Relaxed structures from a DFT study of interstitial F in Pb2ZrTiO6 (R3m)

They can include metastable forms and reference structures, such as a clean host or a free molecule. Learned potentials proposed many of the starting structures, and made any amorphous part.

A periodic cell (1 F, 78 O, 26 Pb, 13 Ti and 13 Zr atoms, charge +1), relaxed in r2SCAN:
131
Lattice="11.4679 -3.3105 4.7477 8.6009 1.6552 -9.4954 2.867 8.2762 9.4954" pbc="T T T"
O 9.968 2.392 -7.609
Ti 8.604 1.658 -6.228
O 10.002 0.823 -5.285
O 12.866 0.776 -5.336
O 15.719 0.776 -5.285
O 7.122 0.877 -5.305
O 8.61 3.319 -5.308
Pb 11.502 3.332 -4.769
Zr 8.626 4.947 -3.867
Zr 11.483 0.013 -3.843
Zr 17.212 0.005 -3.848
O 18.743 -0.851 -2.868
O 5.663 1.767 -2.877
O 11.428 1.769 -2.851
O 7.104 4.051 -2.862
O 10.161 4.137 -2.865
O 15.723 -0.956 -2.848
O 12.999 -0.844 -2.847
O 17.088 1.736 -2.831
O 12.864 4.043 -2.842
Pb 14.413 1.746 -2.482
Pb 8.627 1.629 -2.429
Pb 11.428 6.635 -2.425
Ti 14.339 -1.68 -1.512
Ti 5.733 3.291 -1.493
Ti 11.467 3.289 -1.483
Ti 17.215 3.327 -1.484
O 14.408 -0.002 -0.573
O 7.133 2.435 -0.563
O 18.61 2.449 -0.552
O 4.259 2.508 -0.571
O 10.004 2.502 -0.568
O 11.488 4.963 -0.558
O 12.866 7.425 -0.576
O 2.868 -0.032 -0.53
O 8.594 -0.008 -0.509
O 12.881 2.474 -0.527
O 15.726 2.603 -0.519
O 9.997 7.398 -0.528
Pb 14.198 5.106 -0.349
Pb 5.784 0.005 -0.039
Pb 11.43 -0.027 -0.021
Pb 17.269 -0.029 -0.043
Pb 8.628 4.988 -0.021
Zr 14.34 1.54 0.791
Zr 2.862 1.704 0.87
Zr 8.582 1.668 0.891
Zr 11.507 6.613 0.918
O 15.847 5.11 1.466
O 5.78 -1.488 1.823
O 13.095 5.694 1.825
O 11.35 -1.571 1.886
O 12.854 0.659 1.86
O 4.324 0.753 1.899
O 7.06 0.836 1.926
O 10.139 0.84 1.888
O 15.867 0.841 1.891
O 2.804 3.42 1.892
O 8.58 3.433 1.868
O 20.002 3.397 1.897
O 10.001 5.703 1.915
O 7.275 5.799 1.873
O 18.748 5.793 1.869
O 11.43 8.361 1.91
F 14.144 3.223 2.024
Pb 14.349 8.533 2.236
Pb 8.624 -1.687 2.313
Pb 14.308 -1.643 2.314
Pb 17.337 3.178 2.284
Pb 5.731 3.324 2.299
Pb 11.356 3.31 2.307
Pb 8.631 8.278 2.326
O 15.738 6.237 2.407
Ti 5.755 -0.013 3.244
Ti 11.458 0.007 3.252
Ti 8.584 4.982 3.257
Ti 20.078 4.963 3.266
Ti 14.253 5.05 3.356
O 7.113 4.164 4.148
O 12.85 -0.903 4.176
O 9.99 -0.779 4.2
O 5.704 1.629 4.2
O 11.509 1.645 4.172
O 17.236 1.628 4.21
O 4.259 4.098 4.181
O 9.963 4.063 4.194
O 15.665 4.067 4.172
O 12.812 4.16 4.172
O 18.591 4.189 4.185
O 8.62 6.612 4.204
O 20.089 6.623 4.183
O 14.145 6.533 4.407
Pb 11.472 -3.294 4.725
Pb 8.626 1.659 4.715
Pb 14.354 1.727 4.689
Pb 5.714 6.624 4.718
Pb 17.267 6.652 4.713
Pb 11.486 6.668 4.751
Zr 5.734 3.322 5.604
Zr 11.47 3.315 5.629
Zr 17.193 3.32 5.609
Zr 8.581 8.274 5.644
O 9.985 2.319 6.584
O 15.706 2.389 6.629
O 7.261 2.467 6.628
O 13.008 2.489 6.626
O 5.66 5.049 6.638
O 11.369 5.069 6.639
O 4.403 7.441 6.642
O 10.12 7.463 6.65
O 17.108 5.049 6.656
O 7.104 7.339 6.678
O 12.792 7.439 6.7
Pb 8.666 4.986 7.031
Pb 11.482 0.034 7.061
Pb 14.39 4.989 7.058
Ti 14.331 1.671 7.992
Ti 5.736 6.641 7.998
Ti 11.476 6.634 8.014
O 8.789 3.351 8.823
O 12.863 0.878 8.926
O 14.393 3.318 8.933
O 18.581 5.725 8.947
O 15.728 5.848 8.95
O 9.953 5.87 8.922
O 7.063 5.666 8.985
O 12.843 5.752 8.954
Pb 11.457 3.287 9.454
Zr 8.627 4.98 10.349
Zr 14.324 4.954 10.383
O 12.84 4.021 11.399

A periodic cell (1 F, 36 O, 12 Pb, 6 Ti and 6 Zr atoms, charge -1), relaxed in r2SCAN:
61
Lattice="5.7339 -6.621 -4.7477 -2.867 8.2762 -4.7477 5.7339 6.621 4.7477" pbc="T T T"
O 4.201 2.478 -7.575
Pb 3.104 4.811 -7.166
Ti 2.901 1.603 -6.242
O 4.253 0.693 -5.321
O 7.145 5.801 -5.259
O 2.915 3.248 -5.227
O 1.363 5.781 -5.242
O 4.271 5.839 -5.241
Pb 5.891 3.173 -4.799
Pb 0.138 3.281 -4.792
F 4.906 -2.268 -4.371
Zr 5.721 -0.175 -3.976
Zr 2.92 4.924 -3.852
Zr 8.658 4.998 -3.836
O 7.195 -0.949 -2.886
O 5.61 1.717 -2.907
O 1.374 3.963 -2.938
O 7.116 4.036 -2.868
O 4.225 9.032 -2.873
O 4.392 4.159 -2.753
O 2.753 6.695 -2.813
O 8.475 6.753 -2.849
O 1.513 9.085 -2.789
O 7.231 9.11 -2.785
O 4.14 -0.639 -2.667
O -1.344 4.252 -2.665
Pb 0.192 6.677 -2.638
Pb 3.078 1.538 -2.526
Pb 8.699 1.621 -2.438
Pb 5.749 6.634 -2.432
Ti 8.648 -1.678 -1.484
Ti 2.921 -1.631 -1.496
Ti 5.744 3.277 -1.537
Ti 2.873 8.314 -1.478
Ti 0.039 3.443 -1.428
O 0.703 5.29 -0.946
O 10.039 2.247 -0.641
O 4.301 2.46 -0.552
O 7.154 2.489 -0.555
O 4.267 7.404 -0.562
O 2.704 0.03 -0.493
O 8.438 -0.023 -0.519
O 5.796 4.957 -0.538
O 7.13 7.483 -0.516
O 2.954 9.986 -0.545
O 4.266 12.476 -0.519
O 1.358 2.606 -0.416
O 1.421 7.698 -0.432
Pb 5.949 -0.057 -0.102
Pb 0.105 0.075 -0.088
Pb 2.903 4.925 -0.124
Pb 8.312 4.955 -0.1
Zr 2.942 1.655 0.873
Zr 8.664 1.679 0.884
Zr 5.688 6.678 0.919
O 8.467 3.446 1.895
O 7.175 5.772 1.917
O 5.648 8.435 1.887
O 2.839 3.388 1.959
O 4.186 5.83 1.998
Pb 5.869 3.335 2.35

A periodic cell (1 F, 36 O, 12 Pb, 6 Ti and 6 Zr atoms, charge +1), relaxed in HSE06:
61
Lattice="5.7339 -6.621 -4.7477 -2.867 8.2762 -4.7477 5.7339 6.621 4.7477" pbc="T T T"
O 4.201 2.245 -7.641
Ti 2.872 1.562 -6.251
O 7.218 5.711 -5.368
O 5.629 -1.745 -5.29
O 4.241 0.787 -5.285
O 2.813 3.262 -5.342
O 1.455 5.803 -5.333
O 4.376 5.716 -5.224
Pb 3.04 -1.793 -4.861
Pb 5.68 3.293 -4.779
O -1.314 6.381 -4.795
Zr 5.798 -0.063 -3.865
Zr 2.839 4.869 -3.916
Zr 8.574 4.994 -3.872
O 3.072 -3.256 -2.963
O 4.199 -0.897 -2.885
O 1.3 4.024 -2.875
O 4.323 3.995 -2.893
O 7.046 4.04 -2.936
O 1.459 8.949 -2.896
O 7.231 9.066 -2.902
O 7.251 -0.964 -2.825
O 5.638 1.665 -2.831
O 2.819 6.629 -2.838
O 8.355 6.602 -2.722
O 4.183 9.034 -2.736
Pb 5.514 -3.474 -2.521
Pb 3.05 1.611 -2.484
Pb 8.744 1.712 -2.48
Pb 5.855 6.508 -2.444
Pb 0.025 6.631 -2.41
Ti 2.879 -1.685 -1.584
Ti 2.905 8.034 -1.605
Ti 8.508 -1.711 -1.471
Ti 0.031 3.261 -1.513
Ti 5.748 3.26 -1.5
O 4.371 11.809 -0.845
O 3.106 0.06 -0.674
O 10.012 2.42 -0.6
O 7.149 2.461 -0.566
O 5.742 4.931 -0.608
O 1.404 7.362 -0.554
O 8.662 -0.084 -0.544
O 1.361 2.415 -0.538
O 4.319 2.516 -0.527
O 4.214 7.38 -0.509
O 7.104 7.476 -0.517
F 2.708 9.767 -0.47
Pb 5.505 -0.061 -0.145
Pb 11.252 0.111 -0.149
Pb 2.92 4.891 -0.014
Pb 5.795 9.741 -0.038
Zr 2.783 1.556 0.859
Zr 8.47 1.569 0.881
Zr 5.795 6.529 0.879
O 4.261 5.586 1.826
O 4.274 10.596 1.843
O 2.899 3.298 1.885
O 5.642 8.26 1.91
O 7.21 5.606 1.976
Pb 5.404 3.343 2.111

A periodic cell (1 F, 36 O, 12 Pb, 6 Ti and 6 Zr atoms, net moment 1 μB), relaxed in HSE06:
61
Lattice="5.7339 -6.621 -4.7477 -2.867 8.2762 -4.7477 5.7339 6.621 4.7477" pbc="T T T"
O 4.106 2.543 -7.687
O 3.163 0.009 -7.553
O 0.926 3.861 -6.982
Ti 3.003 1.512 -6.25
O 5.632 -1.68 -5.318
O 4.385 0.87 -5.311
O 2.969 3.265 -5.347
O 1.493 5.903 -5.3
O 7.278 5.882 -5.319
O 4.44 5.761 -5.245
Pb 3.09 -1.762 -5.003
Pb 5.712 3.282 -4.766
Pb 2.902 8.161 -4.766
Zr 5.824 -0.065 -3.868
Zr 2.827 4.859 -3.944
Zr 8.612 4.953 -3.868
F 7.147 8.416 -3.169
O 7.258 -0.94 -2.856
O 4.157 -0.808 -2.901
O 5.697 1.725 -2.896
O 4.342 4.046 -2.87
O 1.29 4.105 -2.873
O 7.034 4.135 -2.877
O 2.968 6.626 -2.897
O 1.467 8.903 -2.861
O 4.195 9.042 -2.904
Pb 5.918 -3.443 -2.517
Pb 3.083 1.592 -2.474
Pb 8.81 1.57 -2.508
Pb 5.495 6.414 -2.53
Pb 0.083 6.491 -2.482
Ti 2.943 -1.674 -1.543
Ti 8.659 -1.666 -1.481
Ti 0.069 3.227 -1.533
Ti 5.809 3.25 -1.493
Ti 2.86 8.268 -1.495
O 2.796 -0.052 -0.56
O 8.577 0 -0.634
O 4.339 2.384 -0.579
O 1.441 2.471 -0.571
O 7.187 2.487 -0.586
O 4.316 7.44 -0.59
O 2.869 9.86 -0.553
O 4.422 12.259 -0.568
O 10.075 2.463 -0.479
O 5.679 4.898 -0.541
O 1.498 7.354 -0.55
O 7.29 7.434 -0.532
Pb 0.238 -0.043 -0.301
Pb 5.605 9.895 -0.138
Pb 2.99 4.961 -0.01
Zr 8.598 1.606 0.826
Zr 5.843 6.613 0.809
Zr 2.932 1.628 0.881
O 8.319 3.597 1.654
O 4.21 5.794 1.818
O 2.953 3.368 1.879
O 5.654 8.289 1.977
O 4.276 10.607 1.95
O 7.083 5.755 2.073
Pb 5.863 3.422 2.262

A periodic cell (1 F, 36 O, 12 Pb, 6 Ti and 6 Zr atoms, charge -1), relaxed in HSE06:
61
Lattice="5.7339 -6.621 -4.7477 -2.867 8.2762 -4.7477 5.7339 6.621 4.7477" pbc="T T T"
O 4.191 2.495 -7.544
Pb 3.153 4.893 -7.13
Ti 2.952 1.637 -6.262
O 5.976 -1.563 -5.38
O 4.232 0.806 -5.255
O 4.323 5.716 -5.252
O 1.392 5.812 -5.266
O 2.775 3.266 -5.239
O 7.141 5.843 -5.223
Pb 0.242 3.267 -4.83
Pb 5.834 3.275 -4.697
F 4.429 -3.107 -4.381
Zr 5.648 -0.052 -3.852
Zr 8.649 4.935 -3.808
Zr 2.954 4.953 -3.821
O 0.201 1.822 -2.969
O 7.171 -0.918 -2.852
O 5.75 1.714 -2.864
O 7.067 4.087 -2.875
O 1.318 4.193 -2.892
O 7.182 9.032 -2.872
O 4.269 9.122 -2.933
O 4.125 -0.835 -2.814
O 4.368 4.041 -2.774
O 2.842 6.721 -2.83
O 8.573 6.699 -2.805
O 1.538 9.078 -2.803
Pb 8.438 1.511 -2.538
Pb 0.207 6.398 -2.487
Pb 5.832 6.931 -2.533
Pb 2.723 1.528 -2.435
Pb 3.103 11.457 -2.437
Ti 2.923 -1.717 -1.477
Ti 5.692 3.342 -1.454
Ti 2.846 8.278 -1.46
Ti 8.673 -1.671 -1.445
Ti -0.151 3.177 -1.439
O 10.13 1.748 -0.968
O 7.24 2.51 -0.608
O 7.154 7.444 -0.588
O 4.313 7.509 -0.574
O 8.382 -0.1 -0.476
O 2.757 0.013 -0.529
O 1.387 2.53 -0.528
O 4.358 2.462 -0.483
O 5.78 4.918 -0.467
O 1.472 7.519 -0.505
O 2.88 9.952 -0.535
O 4.28 12.465 -0.455
Pb 0.136 -0.126 -0.115
Pb 2.64 4.831 -0.061
Pb 8.354 5.179 -0.09
Pb 5.929 0.037 -0.017
Zr 8.762 1.796 0.752
Zr 2.94 1.594 0.899
Zr 5.607 6.621 0.871
O 2.785 3.392 1.891
O 7.177 5.855 1.898
O 8.333 3.388 2.03
O 4.153 5.845 1.993
O 4.312 10.679 2.106

A periodic cell (1 F, 36 O, 12 Pb, 6 Ti and 6 Zr atoms, net moment 1 μB), relaxed in HSE06:
61
Lattice="5.7339 -6.621 -4.7477 -2.867 8.2762 -4.7477 5.7339 6.621 4.7477" pbc="T T T"
O 4.125 2.369 -7.594
Ti 2.939 1.653 -6.229
O 2.836 3.305 -5.369
O 4.168 0.766 -5.174
O 4.126 5.798 -5.203
O 1.191 5.662 -5.11
O 6.96 5.71 -5.132
F 5.427 -1.807 -4.942
Pb 5.854 3.489 -4.806
Pb 3.053 8.167 -4.753
Pb 2.882 -1.632 -4.699
Zr 5.751 0.062 -3.792
Zr 2.791 4.894 -3.757
Zr 8.676 4.943 -3.805
O 1.398 3.269 -3.25
O 2.779 6.76 -2.878
O 7.163 -0.958 -2.812
O 4.246 4.001 -2.769
O 7.023 4.069 -2.794
O 4.127 9.083 -2.76
O 4.143 -0.901 -2.713
O 5.645 1.699 -2.73
O 8.417 6.649 -2.743
O 1.353 8.991 -2.726
O 7.07 8.987 -2.729
Pb 0.184 6.827 -2.558
Pb 3.11 1.642 -2.451
Pb 6.002 6.68 -2.517
Pb 5.95 -3.277 -2.422
Pb 8.759 1.743 -2.429
O 1.318 4.76 -2.012
Ti 0.097 3.196 -1.667
Ti 8.629 -1.657 -1.462
Ti 2.875 8.283 -1.462
Ti 2.89 -1.66 -1.439
Ti 5.76 3.329 -1.428
O 8.433 -0.058 -0.455
O 1.308 2.411 -0.484
O 4.236 2.494 -0.455
O 9.949 2.456 -0.492
O 5.658 4.935 -0.476
O 1.349 7.316 -0.515
O 7.052 7.499 -0.455
O 2.726 9.876 -0.459
Pb 5.921 9.885 -0.481
O 4.133 12.429 -0.519
O 2.719 -0.08 -0.434
O 7.078 2.513 -0.45
O 4.127 7.401 -0.421
Pb 0.167 0.067 -0.136
Pb 2.922 5.056 -0.064
Zr 2.896 1.687 0.899
Zr 8.627 1.666 0.851
Zr 5.719 6.603 0.895
O 7.156 5.683 1.944
O 8.439 3.35 1.998
O 4.171 5.641 2.026
O 4.362 10.66 1.999
O 2.668 3.304 2.067
O 5.459 8.172 2.138
Pb 5.909 3.352 2.297

A periodic cell (1 F, 36 O, 12 Pb, 6 Ti and 6 Zr atoms, charge +1), relaxed in DD-RSH-CAM:
61
Lattice="5.7339 -6.621 -4.7477 -2.867 8.2762 -4.7477 5.7339 6.621 4.7477" pbc="T T T"
O 4.187 2.27 -7.637
Ti 2.869 1.565 -6.25
O 7.208 5.699 -5.374
O 5.633 -1.747 -5.296
O 4.24 0.785 -5.303
O 2.803 3.259 -5.34
O 1.44 5.786 -5.344
O 4.366 5.718 -5.246
Pb 3.046 -1.795 -4.834
Pb 5.681 3.291 -4.751
O -1.315 6.377 -4.813
Zr 5.802 -0.059 -3.857
Zr 2.841 4.873 -3.908
Zr 8.576 5 -3.865
O 4.209 -0.906 -2.881
O 1.304 4.022 -2.876
O 4.335 4.005 -2.901
O 7.051 4.044 -2.936
O 1.45 8.953 -2.903
O 7.219 9.072 -2.908
O 7.27 -0.957 -2.835
O 5.648 1.673 -2.846
O 2.807 6.632 -2.845
O 4.171 9.017 -2.752
O 8.367 6.619 -2.741
Pb 5.499 -3.483 -2.497
Pb 3.054 1.61 -2.459
Pb 8.745 1.725 -2.463
Pb 5.859 6.512 -2.422
Pb 0.019 6.628 -2.389
Ti 2.873 -1.682 -1.578
Ti 2.903 8.029 -1.603
Ti 8.503 -1.707 -1.468
Ti 0.041 3.262 -1.513
Ti 5.757 3.257 -1.497
O 4.357 11.816 -0.848
O 3.1 0.053 -0.67
O 8.667 -0.083 -0.553
O 1.368 2.413 -0.552
O 10.022 2.418 -0.613
O 4.327 2.498 -0.552
O 7.158 2.455 -0.578
O 5.745 4.921 -0.609
O 1.403 7.351 -0.565
O 4.213 7.363 -0.531
O 7.104 7.466 -0.538
F 2.721 9.754 -0.487
Pb 5.489 -0.064 -0.112
Pb 11.247 0.113 -0.114
Pb 2.922 4.9 0.004
Pb 5.789 9.747 -0.008
Zr 2.771 1.556 0.868
Zr 8.453 1.563 0.89
Zr 5.809 6.534 0.885
O 8.795 3.36 1.781
O 4.276 5.585 1.823
O 4.285 10.606 1.833
O 2.915 3.307 1.869
O 5.647 8.268 1.897
O 7.224 5.616 1.969
Pb 5.388 3.356 2.124

A periodic cell (1 F, 36 O, 12 Pb, 6 Ti and 6 Zr atoms, net moment 1 μB), relaxed in DD-RSH-CAM:
61
Lattice="5.7339 -6.621 -4.7477 -2.867 8.2762 -4.7477 5.7339 6.621 4.7477" pbc="T T T"
O 4.135 2.507 -7.691
O 3.116 0.028 -7.572
O 0.943 3.839 -7.005
Ti 2.99 1.503 -6.247
O 2.976 3.264 -5.37
O 5.667 -1.68 -5.326
O 4.355 0.833 -5.313
O 4.399 5.781 -5.288
O 7.224 5.836 -5.308
O 1.449 5.857 -5.302
Pb 3.077 -1.764 -4.929
Pb 5.727 3.277 -4.728
Pb 2.9 8.145 -4.739
Zr 5.827 -0.056 -3.862
Zr 2.822 4.853 -3.94
Zr 8.601 4.958 -3.853
F 7.171 8.468 -3.189
O 4.188 -0.855 -2.899
O 7.292 -0.914 -2.877
O 5.675 1.722 -2.89
O 1.321 4.067 -2.854
O 4.377 4.08 -2.905
O 7.064 4.077 -2.871
O 2.949 6.624 -2.914
O 1.51 8.94 -2.877
O 4.216 8.998 -2.908
Pb 5.956 -3.441 -2.479
Pb 8.814 1.555 -2.471
Pb 5.486 6.443 -2.493
Pb 3.067 1.577 -2.443
Pb 0.082 6.456 -2.444
Ti 2.949 -1.683 -1.56
Ti 8.656 -1.674 -1.476
Ti 0.065 3.226 -1.524
Ti 5.803 3.254 -1.488
Ti 2.857 8.282 -1.493
O 2.829 -0.042 -0.581
O 8.59 -0.004 -0.644
O 1.403 2.429 -0.574
O 4.302 2.427 -0.598
O 7.143 2.465 -0.569
O 5.695 4.908 -0.562
O 1.471 7.388 -0.574
O 4.301 7.425 -0.609
O 7.254 7.459 -0.565
O 2.916 9.867 -0.564
O 4.364 12.336 -0.595
O 10.025 2.501 -0.525
Pb 0.299 -0.084 -0.225
Pb 5.602 9.893 -0.092
Pb 2.997 4.951 0.019
Zr 8.58 1.609 0.822
Zr 5.838 6.624 0.818
Zr 2.943 1.626 0.886
O 8.299 3.597 1.681
O 4.237 5.755 1.821
O 2.926 3.37 1.866
O 5.622 8.322 1.944
O 4.341 10.672 1.901
O 7.144 5.809 2.017
Pb 5.876 3.439 2.281

A periodic cell (1 F, 36 O, 12 Pb, 6 Ti and 6 Zr atoms, charge -1), relaxed in DD-RSH-CAM:
61
Lattice="5.7339 -6.621 -4.7477 -2.867 8.2762 -4.7477 5.7339 6.621 4.7477" pbc="T T T"
O 4.201 2.485 -7.549
Pb 3.154 4.888 -7.113
Ti 2.963 1.638 -6.263
O 5.965 -1.568 -5.383
O 4.229 0.8 -5.261
O 2.796 3.269 -5.255
O 4.318 5.73 -5.266
O 1.387 5.815 -5.269
O 7.131 5.839 -5.223
Pb 0.26 3.269 -4.791
Pb -2.735 8.154 -4.828
Pb 5.844 3.268 -4.67
F 4.422 -3.106 -4.377
Zr 5.634 -0.054 -3.848
Zr 8.654 4.93 -3.803
Zr 2.976 4.961 -3.821
O 0.175 1.818 -2.964
O 7.163 -0.922 -2.874
O 5.747 1.713 -2.876
O 7.083 4.073 -2.879
O 1.347 4.198 -2.909
O 7.191 9.038 -2.896
O 4.281 9.123 -2.943
O 4.119 -0.836 -2.817
O 4.401 4.056 -2.791
O 2.856 6.727 -2.842
O 8.571 6.698 -2.811
O 1.551 9.079 -2.811
Pb 8.427 1.493 -2.51
Pb 0.217 6.381 -2.464
Pb 5.841 6.945 -2.509
Pb 2.704 1.529 -2.404
Pb 3.12 11.459 -2.411
Ti 2.93 -1.716 -1.47
Ti 2.846 8.274 -1.461
Ti 8.677 -1.677 -1.446
Ti -0.176 3.163 -1.425
Ti 5.688 3.346 -1.449
O 10.103 1.758 -0.971
O 7.222 2.499 -0.604
O 4.315 7.506 -0.583
O 7.152 7.465 -0.602
O 8.379 -0.099 -0.508
O 2.758 0.02 -0.537
O 1.362 2.516 -0.534
O 4.342 2.474 -0.498
O 5.781 4.923 -0.478
O 1.475 7.51 -0.529
O 2.886 9.947 -0.545
O 4.273 12.467 -0.473
Pb 8.347 5.19 -0.058
Pb 5.95 0.041 -0.001
Pb 2.612 4.825 -0.039
Zr 8.756 1.806 0.761
Zr 2.953 1.587 0.909
Zr 5.59 6.619 0.872
O 2.773 3.385 1.886
O 7.174 5.868 1.876
O 8.337 3.404 2.024
O 4.147 5.832 1.985
O 4.329 10.683 2.092

A periodic cell (1 F, 36 O, 12 Pb, 6 Ti and 6 Zr atoms, net moment 1 μB), relaxed in DD-RSH-CAM:
61
Lattice="5.7339 -6.621 -4.7477 -2.867 8.2762 -4.7477 5.7339 6.621 4.7477" pbc="T T T"
O 4.123 2.379 -7.597
Ti 2.943 1.644 -6.235
O 2.8 3.294 -5.384
O 4.179 0.786 -5.191
Pb 0.232 3.257 -5.23
O 6.968 5.715 -5.165
O 4.141 5.775 -5.213
O 1.203 5.673 -5.132
F 5.421 -1.799 -4.937
Pb 5.859 3.512 -4.78
Pb 2.889 -1.644 -4.66
Pb 3.048 8.166 -4.731
Zr 5.742 0.071 -3.786
Zr 2.793 4.903 -3.754
Zr 8.689 4.937 -3.798
O 1.404 3.299 -3.245
O 2.766 6.753 -2.872
O 7.146 -0.957 -2.816
O 4.233 3.993 -2.773
O 7.012 4.09 -2.805
O 8.427 6.648 -2.753
O 4.111 9.078 -2.779
O 4.125 -0.892 -2.727
O 5.64 1.708 -2.733
O 1.348 8.983 -2.728
O 7.063 8.971 -2.739
Pb 6.019 6.673 -2.498
Pb 0.19 6.838 -2.528
Pb 5.961 -3.276 -2.415
Pb 3.107 1.668 -2.44
Pb 8.78 1.735 -2.415
O 1.288 4.755 -1.997
Ti 0.097 3.192 -1.671
Ti 8.62 -1.659 -1.463
Ti 2.886 8.289 -1.451
Ti 2.884 -1.655 -1.429
Ti 5.759 3.327 -1.423
O 8.423 -0.069 -0.464
O 1.308 2.403 -0.502
O 9.956 2.43 -0.496
O 4.243 2.483 -0.465
O 7.08 2.516 -0.463
O 5.651 4.927 -0.478
O 1.36 7.317 -0.515
O 7.06 7.485 -0.466
O 2.724 9.872 -0.461
O 4.155 12.407 -0.52
O 2.71 -0.088 -0.436
O 4.13 7.405 -0.429
Pb 0.178 0.085 -0.115
Pb 2.914 5.078 -0.039
Zr 2.902 1.689 0.899
Zr 8.623 1.657 0.856
Zr 5.716 6.597 0.895
O 7.134 5.664 1.945
O 2.671 3.314 2.041
O 8.448 3.35 1.986
O 4.148 5.664 2.014
O 4.348 10.643 2.014
O 5.472 8.179 2.123
Pb 5.915 3.351 2.324

A periodic cell (36 O, 12 Pb, 6 Ti and 6 Zr atoms), relaxed in HSE06:
60
Lattice="5.7339 -6.621 -4.7477 -2.867 8.2762 -4.7477 5.7339 6.621 4.7477" pbc="T T T"
O 4.214 2.392 -7.628
Ti 2.945 1.668 -6.259
O 5.711 -1.708 -5.307
O 4.235 0.803 -5.278
O 2.812 3.266 -5.31
O 1.364 5.767 -5.274
O 4.266 5.79 -5.328
O 7.091 5.776 -5.262
Pb 2.951 -1.642 -4.782
Pb 0.163 3.289 -4.816
Pb 5.88 3.316 -4.794
Zr 5.764 0.012 -3.905
Zr 2.939 4.971 -3.905
Zr 8.681 4.963 -3.898
O 7.194 -0.951 -2.899
O 4.211 -0.923 -2.87
O 5.67 1.718 -2.868
O 1.362 4.015 -2.885
O 4.335 4.008 -2.87
O 7.083 4.057 -2.88
O 2.771 6.676 -2.856
O 1.459 8.978 -2.874
O 4.197 9.033 -2.878
O 7.203 8.978 -2.862
O 8.512 6.664 -2.847
Pb 5.981 -3.208 -2.525
Pb 8.833 1.745 -2.5
Pb 3.051 1.796 -2.509
Pb 0.251 6.741 -2.529
Pb 6.007 6.669 -2.52
Ti 2.95 -1.641 -1.499
Ti 8.688 -1.648 -1.496
Ti 0.063 3.343 -1.513
Ti 5.811 3.32 -1.5
Ti 2.95 8.287 -1.506
O 8.53 -0.042 -0.558
O 4.285 2.458 -0.576
O 10.014 2.462 -0.571
O 5.725 4.928 -0.568
O 1.408 7.434 -0.573
O 7.138 7.449 -0.569
O 2.815 9.889 -0.555
O 4.267 12.407 -0.575
O 2.789 -0.056 -0.541
O 1.37 2.435 -0.546
O 7.103 2.454 -0.528
O 4.226 7.414 -0.528
Pb 0.181 0.041 -0.083
Pb 5.869 0.043 -0.064
Pb 2.936 5.037 -0.034
Zr 8.681 1.637 0.845
Zr 2.931 1.67 0.841
Zr 5.785 6.608 0.845
O 2.771 3.366 1.893
O 8.499 3.36 1.883
O 4.199 5.718 1.874
O 7.204 5.67 1.87
O 5.648 8.321 1.879
O 4.346 10.635 1.889
Pb 6.004 3.365 2.238

A periodic cell (36 O, 12 Pb, 6 Ti and 6 Zr atoms), relaxed in DD-RSH-CAM:
60
Lattice="5.7339 -6.621 -4.7477 -2.867 8.2762 -4.7477 5.7339 6.621 4.7477" pbc="T T T"
O 4.207 2.409 -7.641
Ti 2.938 1.685 -6.244
O 5.721 -1.718 -5.305
O 4.263 0.823 -5.311
O 2.835 3.259 -5.303
O 1.404 5.793 -5.308
O 4.297 5.768 -5.333
O 7.128 5.796 -5.3
Pb 2.94 -1.635 -4.753
Pb 0.131 3.293 -4.765
Pb 5.845 3.334 -4.767
Zr 5.76 0.015 -3.909
Zr 2.925 4.979 -3.902
Zr 8.679 4.952 -3.9
O 7.18 -0.955 -2.896
O 4.2 -0.902 -2.885
O 5.688 1.731 -2.895
O 1.363 4.044 -2.889
O 4.336 4.009 -2.883
O 7.071 4.087 -2.892
O 2.802 6.69 -2.885
O 8.524 6.678 -2.892
O 1.446 8.963 -2.886
O 7.202 8.974 -2.873
O 4.183 9.067 -2.886
Pb 5.963 -3.179 -2.487
Pb 8.82 1.731 -2.475
Pb 3.041 1.792 -2.48
Pb 6.002 6.674 -2.489
Pb 0.244 6.781 -2.509
Ti 2.943 -1.634 -1.495
Ti 8.687 -1.649 -1.495
Ti 0.066 3.339 -1.503
Ti 5.806 3.323 -1.509
Ti 2.952 8.29 -1.507
O 2.822 -0.057 -0.557
O 8.553 -0.045 -0.565
O 4.307 2.443 -0.588
O 10.037 2.443 -0.58
O 1.41 2.465 -0.576
O 7.132 2.467 -0.57
O 5.719 4.92 -0.58
O 1.431 7.422 -0.588
O 4.257 7.444 -0.556
O 7.165 7.428 -0.58
O 2.83 9.888 -0.575
O 4.299 12.38 -0.586
Pb 0.117 0.011 -0.017
Pb 5.844 0.049 -0.036
Pb 2.917 5.028 -0.013
Zr 8.669 1.644 0.844
Zr 2.914 1.677 0.84
Zr 5.776 6.606 0.846
O 2.79 3.386 1.867
O 8.517 3.369 1.857
O 4.184 5.739 1.862
O 7.206 5.665 1.857
O 5.67 8.331 1.852
O 4.35 10.618 1.872
Pb 5.994 3.357 2.265
